Relaxed structures: TaNbO5

One point defect at a time was put into TaNbO5: O vacancy (site 1 of 5); Ta vacancy. The perfect cell has 42 atoms. Its lattice was held, and the atoms relaxed.

A neutral O vacancy (site 1 of 5) in TaNbO5 (Immm), 42-atom cell, spin-polarized, relaxed in PBE:
41
Lattice="0 -7.7674 0 4.7262 3.8837 7.3813 -7.9211 -3.8837 3.7519" pbc="T T T"
Ta -2.384 -7.807 1.318
O -2.419 -5.826 1.251
Nb -2.365 -3.937 1.312
O -2.431 -1.954 1.438
O -0.524 -7.717 1.816
O -0.527 -3.925 1.834
O 1.472 -5.803 2.34
Nb 1.284 -3.821 2.379
O 1.302 -1.935 2.367
Ta 1.29 0.056 2.38
O -3.309 -7.619 3.115
O -3.413 -4.055 3.099
O -5.55 -3.94 4.432
O 1.313 -3.876 4.392
O 1.219 0.009 4.352
O -5.44 -7.665 4.464
Ta -3.45 -7.924 5.035
Nb -3.452 -3.821 5.034
O -3.305 -1.977 5.077
O -1.675 -7.521 5.544
O -1.676 -4.118 5.544
O 0.062 -1.939 6.043
O 0.303 -5.813 6.112
Nb 0.216 -3.916 6.087
Ta 0.219 0 6.088
O -4.348 -7.619 6.737
O -4.445 -4.055 6.695
O 2.405 -3.934 6.715
O 2.283 0.034 6.68
O 0.247 -3.876 8.106
O 0.146 0.009 8.089
O -4.494 -1.954 8.625
Ta -4.517 -7.807 8.752
O -4.583 -5.826 8.79
Nb -4.505 -3.937 8.766
O -2.676 -7.717 9.315
O -2.669 -3.925 9.299
Nb -0.845 -3.821 9.798
O -0.836 -1.935 9.817
Ta -0.839 0.056 9.8
O -0.706 -5.803 9.929

A neutral Ta vacancy in TaNbO5 (Immm), 42-atom cell, spin-polarized, relaxed in PBE (doubtful):
41
Lattice="0 -7.7674 0 4.7262 3.8837 7.3813 -7.9211 -3.8837 3.7519" pbc="T T T"
Ta -2.415 -7.767 1.262
Nb -2.26 -3.884 1.331
O -2.452 -5.817 1.354
O -2.452 -1.951 1.354
O -0.462 -3.884 1.62
O -0.551 -7.767 1.79
Ta 1.278 0 2.307
O 1.301 -5.823 2.381
O 1.301 -1.945 2.381
Nb 1.445 -3.884 2.473
O -3.396 -7.767 3.042
O -3.278 -3.884 3.076
O 0.805 -3.884 4.248
O -5.549 -7.767 4.367
O -5.624 -3.884 4.402
O 1.248 0 4.375
O -3.491 -5.817 4.974
O -3.491 -1.951 4.974
Ta -3.508 -7.767 5.072
Nb -3.34 -3.884 5.095
O -1.648 -7.767 5.613
O -1.662 -3.884 5.804
O 0.235 -5.823 6.094
Nb 0.407 -3.884 6.092
O 0.235 -1.945 6.094
Ta 0.177 0 6.144
O -4.577 -7.767 6.67
O -4.565 -3.884 6.7
O 2.253 -3.884 6.721
O 2.278 0 6.702
O 0.163 0 8.089
O 0.207 -3.884 8.158
Nb -4.651 -3.884 8.707
O -3.909 -5.58 8.92
O -3.909 -2.187 8.92
O -2.639 -3.884 9.284
O -2.639 0 9.284
O -0.888 -5.831 9.787
Nb -0.823 -3.884 9.806
O -0.888 -1.936 9.787
Ta -0.858 0 9.796
